Relaxed structures: VW2GeSi5

Films of VW2GeSi5 with (010) faces were cut to different thicknesses. Each has the bulk's composition, and bare surfaces. Indices refer to the conventional cell of the ordered crystal (Fmm2). The in-plane lattice was held at the bulk's, and all atoms relaxed.

The (010) surface of VW2GeSi5 (Fmm2), 6.8 Å film, relaxed in r2SCAN:
9
Lattice="4.5288 -0.0084 0 -2.2625 3.9293 0 0 0 17.5517" pbc="T T F"
Si 2.197 3.881 6.404
Si 0.061 2.651 6.482
W 2.29 1.319 6.644
Ge 1.111 0.64 8.776
Si 3.387 1.95 8.776
V 1.136 3.27 8.776
W 2.29 1.319 10.908
Si 0.061 2.651 11.07
Si 2.197 3.881 11.148

The (010) surface of VW2GeSi5 (Fmm2), 6.8 Å film, relaxed in PBEsol:
9
Lattice="4.5287 0 0 -2.2552 3.9167 0 0 0 17.5517" pbc="T T F"
Si 2.216 3.884 6.42
Si 0.058 2.641 6.493
W 2.291 1.319 6.646
Ge 1.111 0.64 8.776
Si 3.388 1.951 8.776
V 1.14 3.264 8.776
W 2.291 1.319 10.906
Si 0.058 2.641 11.058
Si 2.216 3.884 11.132

The (010) surface of VW2GeSi5 (Fmm2), 13.6 Å film, relaxed in r2SCAN:
18
Lattice="4.5288 -0.0084 0 -2.2625 3.9293 0 0 0 24.3353" pbc="T T F"
Si 2.205 3.886 6.421
Si 0.059 2.65 6.479
W 2.287 1.317 6.616
Ge 1.109 0.638 8.747
Si 3.394 1.954 8.753
V 1.13 3.267 8.764
Si 0.015 2.625 10.995
Si 2.255 3.915 11.039
W 2.274 1.31 11.051
Si 1.146 0.66 13.341
Si 3.387 1.95 13.296
W 1.143 3.274 13.284
V 2.261 1.302 15.571
Ge -0.022 2.603 15.589
Si 2.263 3.919 15.582
W 1.156 3.282 17.719
Si 1.19 0.685 17.856
Si 3.337 1.921 17.914

The (010) surface of VW2GeSi5 (Fmm2), 13.6 Å film, relaxed in PBEsol:
18
Lattice="4.5287 0 0 -2.2552 3.9167 0 0 0 24.3353" pbc="T T F"
Si 2.221 3.887 6.439
Si 0.058 2.641 6.496
W 2.29 1.318 6.63
Ge 1.11 0.639 8.757
Si 3.396 1.956 8.764
V 1.136 3.261 8.779
Si 0.018 2.618 10.997
Si 2.264 3.911 11.039
W 2.276 1.311 11.055
Si 1.146 0.66 13.338
Si 3.391 1.953 13.296
W 1.148 3.269 13.281
V 2.263 1.303 15.557
Ge -0.017 2.598 15.578
Si 2.269 3.914 15.572
W 1.162 3.277 17.705
Si 1.186 0.683 17.839
Si 3.349 1.928 17.897

The (010) surface of VW2GeSi5 (Fmm2), 20.4 Å film, relaxed in r2SCAN:
27
Lattice="4.5288 -0.0084 0 -2.2625 3.9293 0 0 0 31.1188" pbc="T T F"
Si 2.204 3.885 6.403
Si 0.061 2.651 6.465
W 2.288 1.318 6.604
Ge 1.111 0.64 8.736
Si 3.393 1.954 8.744
V 1.13 3.267 8.755
W 2.275 1.31 11.029
Si 0.018 2.626 10.988
Si 2.253 3.913 11.029
Si 1.152 0.663 13.331
Si 3.378 1.945 13.29
W 1.142 3.274 13.264
V 2.261 1.302 15.559
Ge -0.01 2.61 15.559
Si 2.255 3.915 15.559
Si 1.152 0.663 17.788
Si 3.378 1.945 17.829
W 1.142 3.274 17.855
W 2.275 1.31 20.09
Si 0.018 2.626 20.131
Si 2.253 3.913 20.09
Ge 1.111 0.64 22.383
Si 3.393 1.954 22.375
V 1.13 3.267 22.364
W 2.288 1.318 24.515
Si 0.061 2.651 24.654
Si 2.204 3.885 24.715

The (010) surface of VW2GeSi5 (Fmm2), 20.4 Å film, relaxed in PBEsol:
27
Lattice="4.5287 0 0 -2.2552 3.9167 0 0 0 31.1188" pbc="T T F"
Si 2.22 3.886 6.435
Si 0.06 2.642 6.494
W 2.291 1.319 6.63
Ge 1.112 0.64 8.758
Si 3.396 1.955 8.765
V 1.136 3.262 8.779
W 2.277 1.311 11.045
Si 0.021 2.62 11.001
Si 2.261 3.91 11.041
Si 1.151 0.663 13.337
Si 3.383 1.948 13.298
W 1.148 3.269 13.273
V 2.263 1.303 15.559
Ge -0.006 2.604 15.559
Si 2.263 3.911 15.559
Si 1.151 0.663 17.781
Si 3.383 1.948 17.821
W 1.148 3.269 17.846
W 2.277 1.311 20.074
Si 0.021 2.62 20.118
Si 2.261 3.91 20.078
V 1.136 3.262 22.339
Ge 1.112 0.64 22.361
Si 3.396 1.955 22.354
W 2.291 1.319 24.489
Si 0.06 2.642 24.625
Si 2.22 3.886 24.684
